Relaxed structures: TaMn5Al4

Films of TaMn5Al4 were cut with (110) or (101) faces. Each has the bulk's composition, and bare surfaces. Indices refer to the conventional cell of the ordered crystal (P4/mmm). On the cubic axes of the simpler crystal in which Al and Ta aren't told apart, (110) is of the type {110} and (101) is of the type {510}. The in-plane lattice was held at the bulk's, and all atoms relaxed.

TaMn5Al4 (P4/mmm), spin-polarized, relaxed in r2SCAN (doubtful):
{"group": "P4/mmm", "cell": {"a": 3.126, "c": 14.717}, "sites": [["Al", "2g", 0, 0, 0.2002], ["Al", "2g", 0, 0, 0.401], ["Mn", "1d", 0.5, 0.5, 0.5], ["Mn", "2h", 0.5, 0.5, 0.1013], ["Mn", "2h", 0.5, 0.5, 0.302], ["Ta", "1a", 0, 0, 0]]}

The (110) surface of TaMn5Al4 (P4/mmm), 8.4 Å film, spin-polarized, relaxed in PBEsol:
40
Lattice="14.2807 0 0 0 4.223 0 0 0 19.3327" pbc="T T F"
Al 2.882 2.111 6.208
Al 5.733 2.111 6.202
Al 8.547 2.111 6.202
Al 11.399 2.111 6.208
Ta 0 2.111 6.373
Mn 1.534 0 6.624
Mn 12.747 0 6.624
Mn 4.322 0 6.692
Mn 7.14 0 6.719
Mn 9.959 0 6.692
Mn 4.318 2.111 8.412
Mn 7.14 2.111 8.399
Mn 9.963 2.111 8.412
Mn 1.446 2.111 8.493
Mn 12.834 2.111 8.493
Ta 0 0 8.599
Al 2.893 0 8.756
Al 5.724 0 8.791
Al 8.557 0 8.791
Al 11.387 0 8.756
Al 5.724 2.111 10.542
Al 8.557 2.111 10.542
Al 2.893 2.111 10.577
Al 11.387 2.111 10.577
Ta 0 2.111 10.733
Mn 1.446 0 10.839
Mn 12.834 0 10.839
Mn 4.318 0 10.921
Mn 7.14 0 10.934
Mn 9.963 0 10.921
Mn 4.322 2.111 12.641
Mn 7.14 2.111 12.613
Mn 9.959 2.111 12.641
Mn 1.534 2.111 12.709
Mn 12.747 2.111 12.709
Ta 0 0 12.96
Al 2.882 0 13.125
Al 5.733 0 13.13
Al 8.547 0 13.13
Al 11.399 0 13.125

The (110) surface of TaMn5Al4 (P4/mmm), 8.4 Å film, spin-polarized, relaxed in r2SCAN (doubtful):
40
Lattice="14.4348 0 0 0 4.3272 0 0 0 19.3327" pbc="T T F"
Al 2.888 2.164 5.998
Al 5.795 2.164 5.991
Al 8.639 2.164 5.991
Al 11.547 2.164 5.998
Ta 0 2.164 6.192
Mn 4.376 0 6.433
Mn 10.059 0 6.433
Mn 1.549 0 6.497
Mn 7.217 0 6.457
Mn 12.886 0 6.497
Mn 4.326 2.164 8.318
Mn 7.217 2.164 8.333
Mn 10.109 2.164 8.318
Mn 1.443 2.164 8.359
Mn 12.992 2.164 8.359
Ta 0 0 8.565
Al 2.889 0 8.743
Al 5.775 0 8.738
Al 8.66 0 8.738
Al 11.546 0 8.743
Al 2.889 2.164 10.59
Al 5.775 2.164 10.595
Al 8.66 2.164 10.595
Al 11.546 2.164 10.59
Ta 0 2.164 10.768
Mn 1.443 0 10.974
Mn 4.326 0 11.015
Mn 7.217 0 11
Mn 10.109 0 11.015
Mn 12.992 0 10.974
Mn 1.549 2.164 12.835
Mn 12.886 2.164 12.835
Mn 4.376 2.164 12.9
Mn 7.217 2.164 12.876
Mn 10.059 2.164 12.9
Ta 0 0 13.141
Al 2.888 0 13.335
Al 5.795 0 13.342
Al 8.639 0 13.342
Al 11.547 0 13.335

The (101) surface of TaMn5Al4 (P4/mmm), 11.7 Å film, spin-polarized, relaxed in PBEsol:
40
Lattice="14.5895 0 0 0 2.9861 0 0 0 24.1179" pbc="T T F"
Mn 1.324 1.493 6.4
Al 8.247 0 6.707
Mn 3.995 1.493 6.994
Al 11.081 0 7.271
Ta 14.052 0 7.629
Mn 6.601 1.493 7.741
Al 2.25 0 8.288
Mn 9.413 1.493 8.307
Mn 12.315 1.493 8.731
Al 4.94 0 8.903
Mn 0.539 1.493 9.372
Al 7.737 0 9.477
Al 10.614 0 9.965
Mn 3.266 1.493 10.104
Ta 13.379 0 10.574
Mn 6.021 1.493 10.612
Al 1.54 0 11.191
Mn 8.906 1.493 11.155
Mn 11.627 1.493 11.733
Al 4.373 0 11.829
Al 7.165 0 12.289
Mn 14.501 1.493 12.385
Al 9.998 0 12.926
Mn 2.632 1.493 12.963
Ta 12.749 0 13.544
Mn 5.517 1.493 13.506
Mn 8.272 1.493 14.014
Al 0.924 0 14.153
Al 3.801 0 14.641
Mn 10.999 1.493 14.745
Al 6.598 0 15.214
Mn 13.812 1.493 15.387
Al 9.288 0 15.83
Mn 2.125 1.493 15.811
Mn 4.938 1.493 16.377
Ta 12.076 0 16.489
Al 0.457 0 16.847
Mn 7.543 1.493 17.123
Al 3.291 0 17.411
Mn 10.214 1.493 17.718

The (101) surface of TaMn5Al4 (P4/mmm), 11.7 Å film, spin-polarized, relaxed in r2SCAN (doubtful):
40
Lattice="14.7555 0 0 0 3.0598 0 0 0 24.1179" pbc="T T F"
Mn 1.3 1.53 6.061
Al 8.649 0 6.273
Mn 4.11 1.53 6.719
Al 11.317 0 6.874
Ta 14.181 0 7.296
Mn 6.873 1.53 7.308
Al 2.309 0 7.97
Mn 9.641 1.53 8.129
Al 5.156 0 8.635
Mn 12.479 1.53 8.571
Mn 0.553 1.53 9.182
Al 7.877 0 9.27
Mn 3.375 1.53 9.848
Al 10.762 0 9.888
Ta 13.557 0 10.464
Mn 6.166 1.53 10.55
Al 1.609 0 11.087
Mn 8.989 1.53 11.135
Al 4.406 0 11.733
Mn 11.787 1.53 11.751
Al 7.263 0 12.384
Mn 14.637 1.53 12.367
Al 10.061 0 13.031
Mn 2.681 1.53 12.983
Mn 5.503 1.53 13.568
Ta 12.868 0 13.654
Al 0.907 0 14.229
Mn 8.294 1.53 14.27
Al 3.793 0 14.847
Mn 11.117 1.53 14.936
Al 6.514 0 15.483
Mn 13.946 1.53 15.547
Mn 2.028 1.53 15.989
Al 9.361 0 16.148
Ta 12.244 0 16.822
Mn 4.796 1.53 16.81
Al 0.352 0 17.244
Mn 7.559 1.53 17.399
Al 3.021 0 17.845
Mn 10.37 1.53 18.057
